Relaxed structures: Ga5As4Sb

One point defect at a time was put into Ga5As4Sb: Ga vacancy (site 3 of 3); As vacancy (site 1 of 2). The perfect cell has 30 atoms. Its lattice was held, and the atoms relaxed.

A neutral Ga vacancy (site 3 of 3) in Ga5As4Sb (I-4m2), 30-atom cell, relaxed in r2SCAN:
29
Lattice="4.0791 -4.0791 0 -8.1583 -4.0791 0 -2.0396 2.0396 -14.3705" pbc="T T T"
As -6.113 -4.099 -12.985
As -2.045 -4.06 -12.985
As -2.04 0 -12.985
Ga -4.079 -4.079 -11.568
Ga -4.077 0.037 -11.589
Ga -0.002 -0.037 -11.589
As -8.136 -2.084 -10.188
As -4.101 -1.995 -10.188
As 0 -2.04 -10.11
Ga -6.061 -6.082 -8.754
Ga -2.097 -2.077 -8.754
Ga -6.119 -2.04 -8.742
Sb -5.65 -4.063 -7.072
Sb -2.508 -4.095 -7.072
Sb -2.04 0 -7.142
Ga -0.116 -4.117 -5.457
Ga -8.042 -4.041 -5.457
As -4.039 -5.977 -4.324
As -4.119 -2.181 -4.324
As 0 -2.04 -4.152
Ga -2.04 -6.119 -2.885
Ga -6.023 -6.147 -2.85
Ga -2.135 -2.011 -2.85
As -6.105 -4.085 -1.443
As -2.053 -4.074 -1.443
As 2.04 -4.079 -1.408
Ga -8.136 -4.094 -0.041
Ga -4.079 -4.079 -0.024
Ga -0.022 -4.065 -0.041

A neutral Ga vacancy (site 3 of 3) in Ga5As4Sb (I-4m2), 30-atom cell, relaxed in PBEsol:
29
Lattice="4.0737 -4.0737 0 -8.1473 -4.0737 0 -2.0368 2.0368 -14.3296" pbc="T T T"
As -6.108 -4.091 -12.95
As -2.039 -4.056 -12.95
As -2.037 0 -12.948
Ga -4.074 -4.074 -11.532
Ga -4.07 0.03 -11.548
Ga -0.004 -0.03 -11.548
As -8.123 -2.071 -10.139
As -4.098 -2.002 -10.139
As 0 -2.037 -10.075
Ga -6.06 -6.045 -8.714
Ga -2.087 -2.102 -8.714
Ga -6.11 -2.037 -8.678
Sb -2.037 0 -7.121
Sb -5.642 -4.057 -6.976
Sb -2.506 -4.09 -6.976
Ga -0.109 -4.12 -5.454
Ga -8.038 -4.028 -5.454
As -4.038 -5.919 -4.364
As -4.11 -2.228 -4.364
As 0 -2.037 -4.145
Ga -6.006 -6.131 -2.86
Ga -2.037 -6.11 -2.911
Ga -2.141 -2.016 -2.86
As -6.101 -4.071 -1.456
As -2.046 -4.076 -1.456
As 2.037 -4.074 -1.424
Ga -8.129 -4.088 -0.048
Ga -4.074 -4.074 -0.036
Ga -0.018 -4.059 -0.048

A neutral As vacancy (site 1 of 2) in Ga5As4Sb (I-4m2), 30-atom cell, relaxed in r2SCAN:
29
Lattice="4.0791 -4.0791 0 -8.1583 -4.0791 0 -2.0396 2.0396 -14.3705" pbc="T T T"
Ga -10.077 -2.003 -14.343
Ga -1.588 -2.033 -14.042
As -1.979 -4.225 -13.127
As -6.024 -3.942 -13.137
As -2.029 0.054 -12.92
Ga -4.047 -4.077 -11.678
Ga -8.043 -4.022 -11.628
Ga -4.112 -0.009 -11.569
As -4.088 -2.06 -10.191
As -8.159 -2.006 -10.204
As 0.006 -2.007 -10.208
Ga -6.153 -2.03 -8.765
Ga -2.052 -2.019 -8.789
Ga 2.031 -2.039 -8.782
Sb -6.225 -4.084 -7.145
Sb -2.124 -4.052 -7.146
Sb -2.135 0.003 -7.145
Ga -0.099 -4.073 -5.502
Ga -4.202 -4.017 -5.518
Ga -0.12 -0.063 -5.501
As -4.226 -6.11 -4.188
As -0.237 -2.1 -4.031
As -4.283 -1.987 -4.036
Ga 1.896 -2.012 -2.809
Ga -2.312 -6.057 -2.615
Ga -2.316 -2.199 -2.488
As -6.044 -4.094 -1.403
As 2.122 -4.057 -1.39
Ga -3.591 -4.114 -0.676

A neutral As vacancy (site 1 of 2) in Ga5As4Sb (I-4m2), 30-atom cell, relaxed in PBEsol:
29
Lattice="4.0737 -4.0737 0 -8.1473 -4.0737 0 -2.0368 2.0368 -14.3296" pbc="T T T"
Ga -10.065 -1.998 -14.299
Ga -1.594 -2.038 -14.017
As -1.984 -4.243 -13.11
As -6.021 -3.92 -13.113
As -2.034 0.051 -12.884
Ga -4.046 -4.073 -11.654
Ga -8.035 -4.017 -11.605
Ga -4.119 -0.01 -11.544
As -4.081 -2.061 -10.163
As -8.15 -2.003 -10.178
As 0.006 -2.004 -10.186
Ga -2.044 -2.015 -8.766
Ga 2.028 -2.037 -8.76
Ga -6.145 -2.027 -8.741
Sb -6.22 -4.079 -7.123
Sb -2.118 -4.046 -7.121
Sb -2.128 0.004 -7.121
Ga -0.092 -4.069 -5.479
Ga -4.198 -4.004 -5.498
Ga -0.117 -0.064 -5.474
As -4.216 -6.095 -4.171
As -0.247 -2.099 -4.01
As -4.281 -1.984 -4.009
Ga 1.891 -2 -2.802
Ga -2.311 -6.025 -2.584
Ga -2.311 -2.221 -2.466
As -6.021 -4.081 -1.387
As 2.13 -4.057 -1.399
Ga -3.562 -4.111 -0.681
